Computed properties of Sc4Ru3Co (I4/mmm)

The starting structure is a calculated one from the Alexandria database (agm005921786).

How was it computed?
We optimised the atoms and lattice with plane-wave r2SCAN in our DFT code, keeping the symmetry. We then ran the hybrid HSE06 (our DFT code) on the result. For comparison we relaxed it with PBEsol (our DFT code) and the machine-learned potential SevenNet-0.

Computing times, on virtual CPUs of a shared AMD EPYC server
Method | k-points | One run
r2SCAN (our DFT code) | 9×9×9 | 60 s on 1 CPU
r2SCAN (VASP) | 9×9×9 | not given
PBEsol (our DFT code) | 9×9×9 | 35 s on 1 CPU
r2SCAN+rVV10 (our DFT code) | 9×9×9 | 36 s on 1 CPU
HSE06 (our DFT code) | 9×9×9 | 64 s on 16 CPUs
HSE03 (our DFT code) | 9×9×9 | 35 s on 16 CPUs
SevenNet-0 | n/a | under 1 s on 1 CPU
One run is the wall time to compute the 8-atom cell from scratch, at fixed geometry with those k-points, plus any analysis of its bands, orbitals and charges, which differs between methods.

The properties listed below are for a state with no moment on Co. HSE06 tends to make a metal's bands too wide and its moments too large, so a GGA is often nearer to measurement. The density of states is a broadened average over interpolated bands, and can be 20% or more from the value at the Fermi level itself.

Where are the atoms?
data_Sc4Ru3Co
_symmetry_space_group_name_H-M 'I4/mmm'
_symmetry_Int_Tables_number 139
_cell_length_a 4.489
_cell_length_b 4.489
_cell_length_c 12.676
_cell_angle_alpha 90
_cell_angle_beta 90
_cell_angle_gamma 90
loop_
_atom_site_label
_atom_site_fract_x
_atom_site_fract_y
_atom_site_fract_z
Sc1 0 0.5 0.1245
Co1 0 0 0
Ru1 0 0 0.5
Ru2 0 0 0.2486

What is known of its stability?
At 0 K, PBEsol finds no imaginary vibration at the zone centre.

What does the calculation predict?
Property | r2SCAN | HSE06 | PBEsol | SevenNet-0
Formation energy (eV/atom) | −0.511 | n/a | −0.470 | −0.549
Volume per atom (Å³) | 15.96 | n/a | 15.56 | 16.33
Bulk modulus (GPa) | n/a | n/a | 150 | 153
Density of states at E_F (states/eV per atom) | 0.69 | 0.49 | 0.84 | n/a
Shear modulus (GPa) | n/a | n/a | 62 | 42
Debye temperature from elasticity (K) | n/a | n/a | 391 | 325
Highest phonon at Γ (cm⁻¹) | n/a | n/a | 307 | 276

It has no band gap in r2SCAN, and the states at the Fermi level are mainly Ru d and Sc d. It has none in HSE06 or HSE03 either.